Relaxed structures: Pt5Se7Te3

Sheets with different numbers of layers were taken from layered Pt5Se7Te3, stacked as in the bulk. Each sheet stands free in vacuum, and its atoms and in-plane lattice relaxed.

A sheet of Pt5Se7Te3 (Cm), 1 layer, relaxed in r2SCAN+D3(BJ):
15
Lattice="3.7706 0 0 -1.8853 16.3104 0 0 0 15.8116" pbc="T T F"
Te 0 2.04 6.402
Te 1.885 5.439 6.352
Te 0 8.839 6.476
Se 1.885 12.049 6.806
Se 0 15.124 6.752
Pt 1.885 3.23 7.799
Pt 0 6.554 7.807
Pt 1.885 9.862 7.999
Pt 1.885 16.237 7.98
Pt 0 13.051 8.123
Se 0 4.354 9.106
Se 1.885 1.094 9.2
Se 1.885 7.615 9.164
Se 0 10.866 9.394
Se 1.885 14.131 9.418

A sheet of Pt5Se7Te3 (Cm), 1 layer, relaxed in rVV10:
15
Lattice="3.8444 0 0 -1.9222 16.6303 0 0 0 15.8116" pbc="T T F"
Te 1.922 5.545 6.32
Te 0 2.081 6.373
Te 0 9.01 6.446
Se 0 15.422 6.729
Se 1.922 12.283 6.782
Pt 1.922 3.295 7.799
Pt 0 6.682 7.806
Pt 1.922 10.053 8
Pt 1.922 16.558 7.984
Pt 0 13.307 8.127
Se 0 4.439 9.131
Se 1.922 1.118 9.229
Se 1.922 7.762 9.189
Se 0 11.077 9.421
Se 1.922 14.41 9.446

A sheet of Pt5Se7Te3 (Cm), 2 layers, relaxed in r2SCAN+D3(BJ):
30
Lattice="3.7938 0 0 -1.8969 16.4193 0 0 0 21.0124" pbc="T T F"
Te 1.897 5.471 6.348
Te 0 2.08 6.363
Te 0 8.852 6.359
Se 1.897 12.103 6.583
Se 0 15.243 6.588
Pt 1.897 3.248 7.785
Pt 0 6.606 7.78
Pt 1.897 9.928 7.838
Pt 0 13.116 7.902
Pt 1.897 16.325 7.861
Se 1.897 1.042 9.092
Se 0 4.387 9.069
Se 1.897 7.729 9.078
Se 0 10.957 9.186
Se 1.897 14.155 9.192
Te 0 2.203 11.761
Te 1.897 5.599 11.815
Te 0 15.236 11.79
Se 1.897 11.962 12.039
Se 0 8.841 12.07
Pt 1.897 3.333 13.166
Pt 1.897 16.403 13.171
Pt 0 6.662 13.282
Pt 0 13.062 13.268
Pt 1.897 9.86 13.367
Se 1.897 1.118 14.48
Se 0 4.431 14.497
Se 1.897 14.208 14.514
Se 1.897 7.686 14.658
Se 0 10.925 14.665

A sheet of Pt5Se7Te3 (Cm), 2 layers, relaxed in rVV10:
30
Lattice="3.8778 0 0 -1.9389 16.7907 0 0 0 21.0124" pbc="T T F"
Te 0 2.13 6.334
Te 1.939 5.61 6.349
Te 0 9.059 6.396
Se 1.939 12.363 6.612
Se 0 15.574 6.579
Pt 1.939 3.321 7.791
Pt 0 6.757 7.827
Pt 1.939 10.153 7.909
Pt 0 13.411 7.946
Pt 1.939 16.695 7.866
Se 1.939 1.07 9.117
Se 0 4.473 9.109
Se 1.939 7.893 9.16
Se 1.939 14.493 9.242
Se 0 11.213 9.276
Te 1.939 5.699 11.75
Te 0 2.247 11.75
Te 0 15.604 11.775
Se 0 9.027 11.958
Se 1.939 12.252 11.955
Pt 1.939 3.41 13.17
Pt 0 6.812 13.223
Pt 0 13.356 13.231
Pt 1.939 16.777 13.192
Pt 1.939 10.079 13.278
Se 1.939 1.147 14.524
Se 0 4.554 14.504
Se 1.939 14.507 14.526
Se 1.939 7.874 14.608
Se 0 11.153 14.613
